Relaxed structures: Ti4PtAg

In Ti4PtAg, every Ag atom was replaced by Li or Cu. Each began in the structure of Ti4PtAg, and the atoms and the lattice relaxed within its symmetry.

Ti4PtAg (P4/mmm), relaxed in BEEF-vdW (VASP):
{"group": "P4/mmm", "cell": {"a": 3.089, "c": 10.683}, "sites": [["Ag", "1a", 0, 0, 0], ["Pt", "1d", 0.5, 0.5, 0.5], ["Ti", "2g", 0, 0, 0.3452], ["Ti", "2h", 0.5, 0.5, 0.182]]}

Ti4PtLi (P4/mmm), relaxed in PBEsol (our DFT code):
{"group": "P4/mmm", "cell": {"a": 3.028, "c": 10.669}, "sites": [["Li", "1a", 0, 0, 0], ["Pt", "1d", 0.5, 0.5, 0.5], ["Ti", "2g", 0, 0, 0.3456], ["Ti", "2h", 0.5, 0.5, 0.1841]]}

Ti4PtLi (P4/mmm), relaxed in BEEF-vdW (VASP):
{"group": "P4/mmm", "cell": {"a": 3.063, "c": 10.727}, "sites": [["Li", "1a", 0, 0, 0], ["Pt", "1d", 0.5, 0.5, 0.5], ["Ti", "2g", 0, 0, 0.343], ["Ti", "2h", 0.5, 0.5, 0.18]]}

Ti4PtLi (P4/mmm), relaxed in r2SCAN+SOC (our DFT code):
{"group": "P4/mmm", "cell": {"a": 3.058, "c": 10.738}, "sites": [["Li", "1a", 0, 0, 0], ["Pt", "1d", 0.5, 0.5, 0.5], ["Ti", "2g", 0, 0, 0.3472], ["Ti", "2h", 0.5, 0.5, 0.1856]]}

Ti4PtLi (P4/mmm), relaxed in HSE06 (our DFT code) (doubtful: it relaxed to a cell whose proportions differ from the given one's by over 8%):
{"group": "P4/mmm", "cell": {"a": 2.906, "c": 11.805}, "sites": [["Li", "1a", 0, 0, 0], ["Pt", "1d", 0.5, 0.5, 0.5], ["Ti", "2g", 0, 0, 0.3423], ["Ti", "2h", 0.5, 0.5, 0.1853]]}

Ti4PtCu (P4/mmm), relaxed in PBEsol (our DFT code):
{"group": "P4/mmm", "cell": {"a": 3.055, "c": 9.812}, "sites": [["Cu", "1a", 0, 0, 0], ["Pt", "1d", 0.5, 0.5, 0.5], ["Ti", "2g", 0, 0, 0.3355], ["Ti", "2h", 0.5, 0.5, 0.1598]]}

Ti4PtCu (P4/mmm), relaxed in BEEF-vdW (VASP):
{"group": "P4/mmm", "cell": {"a": 3.087, "c": 10.048}, "sites": [["Cu", "1a", 0, 0, 0], ["Pt", "1d", 0.5, 0.5, 0.5], ["Ti", "2g", 0, 0, 0.3353], ["Ti", "2h", 0.5, 0.5, 0.1613]]}

Ti4PtCu (P4/mmm), relaxed in r2SCAN+SOC (our DFT code):
{"group": "P4/mmm", "cell": {"a": 3.067, "c": 9.964}, "sites": [["Cu", "1a", 0, 0, 0], ["Pt", "1d", 0.5, 0.5, 0.5], ["Ti", "2g", 0, 0, 0.3365], ["Ti", "2h", 0.5, 0.5, 0.1604]]}

Ti4PtCu (P4/mmm), relaxed in HSE06 (our DFT code):
{"group": "P4/mmm", "cell": {"a": 3.034, "c": 10.195}, "sites": [["Cu", "1a", 0, 0, 0], ["Pt", "1d", 0.5, 0.5, 0.5], ["Ti", "2g", 0, 0, 0.3369], ["Ti", "2h", 0.5, 0.5, 0.1637]]}

Ti4PtCu (P4/mmm), held on the lattice of Ti4PtAg, relaxed in r2SCAN (our DFT code):
{"group": "P4/mmm", "cell": {"a": 3.076, "c": 10.521}, "sites": [["Cu", "1a", 0, 0, 0], ["Pt", "1d", 0.5, 0.5, 0.5], ["Ti", "2g", 0, 0, 0.3384], ["Ti", "2h", 0.5, 0.5, 0.1621]]}

Ti4PtCu (P4/mmm), held on the lattice of Ti4PtAg, relaxed in PBEsol (our DFT code):
{"group": "P4/mmm", "cell": {"a": 3.059, "c": 10.374}, "sites": [["Cu", "1a", 0, 0, 0], ["Pt", "1d", 0.5, 0.5, 0.5], ["Ti", "2g", 0, 0, 0.3377], ["Ti", "2h", 0.5, 0.5, 0.1619]]}

Ti4PtCu (P4/mmm), held on the lattice of Ti4PtAg, relaxed in BEEF-vdW (VASP):
{"group": "P4/mmm", "cell": {"a": 3.09, "c": 10.682}, "sites": [["Cu", "1a", 0, 0, 0], ["Pt", "1d", 0.5, 0.5, 0.5], ["Ti", "2g", 0, 0, 0.3373], ["Ti", "2h", 0.5, 0.5, 0.1641]]}

Ti4PtCu (P4/mmm), held on the lattice of Ti4PtAg, relaxed in r2SCAN+SOC (our DFT code):
{"group": "P4/mmm", "cell": {"a": 3.08, "c": 10.48}, "sites": [["Cu", "1a", 0, 0, 0], ["Pt", "1d", 0.5, 0.5, 0.5], ["Ti", "2g", 0, 0, 0.3389], ["Ti", "2h", 0.5, 0.5, 0.1625]]}

Ti4PtCu (P4/mmm), held on the lattice of Ti4PtAg, relaxed in HSE06 (our DFT code):
{"group": "P4/mmm", "cell": {"a": 3.049, "c": 10.684}, "sites": [["Cu", "1a", 0, 0, 0], ["Pt", "1d", 0.5, 0.5, 0.5], ["Ti", "2g", 0, 0, 0.3389], ["Ti", "2h", 0.5, 0.5, 0.1667]]}
